Tetragonal SrCu2P4 from first principles

SrCu2P4 was modelled from SrPd2P4 (I4/mmm) by replacing Pd by Cu.

r2SCAN: meta-GGA DFT (our DFT code), gave the structure
PBEsol: plane-wave DFT (our DFT code), relaxed for itself

Computing times, on virtual CPUs of a shared AMD EPYC server
Method | k-points | One run
r2SCAN (our DFT code) | 8×8×8 | 46 s on 1 CPU
PBEsol (our DFT code) | 8×8×8 | 38 s on 1 CPU
mBEEF (VASP) | 8×8×8 | not given
LAK (VASP) | 8×8×8 | not given
HSE06 (our DFT code) | 7×7×7 | 39 s on 6 CPUs
One run is the wall time to compute the 7-atom cell from scratch, at fixed geometry with those k-points, plus any analysis of its bands, orbitals and charges, which differs between methods.

The formation energy's elemental references include orthorhombic P. The resistivity is only the part that phonons cause in a perfect, ordered crystal, by the Boltzmann equation with harmonic phonons and no thermal expansion. In tests, half of 74 compounds measured 1.1 to 2 times r2SCAN's value, or 1.2 to 2.1 times PBEsol's, in part from their defects. A quarter measured more, carbides often several times as much, and a few about a third less than was computed. The mean over directions is the inverse of the mean conductivity, and is near a polycrystal's value.

data_SrCu2P4
_symmetry_space_group_name_H-M 'I4/mmm'
_symmetry_Int_Tables_number 139
_cell_length_a 6.688
_cell_length_b 6.688
_cell_length_c 5.763
_cell_angle_alpha 90
_cell_angle_beta 90
_cell_angle_gamma 90
loop_
_atom_site_label
_atom_site_fract_x
_atom_site_fract_y
_atom_site_fract_z
P1 0 0.2353 0.5
Sr1 0 0 0
Cu1 0 0.5 0.25

At 0 K, r2SCAN finds no imaginary vibration in a supercell of 56 atoms.

Property | Method and value
Formation energy (eV/atom) | r2SCAN gives −0.461, PBEsol gives −0.421
Volume per atom (Å³) | r2SCAN gives 18.42, PBEsol gives 18.06
Resistivity from phonons at 300 K (mean over directions), in μΩ cm | r2SCAN gives 67.1, PBEsol gives 68.4
Bulk modulus (GPa) | PBEsol gives 90

It has no band gap in r2SCAN. It has none in HSE06 either.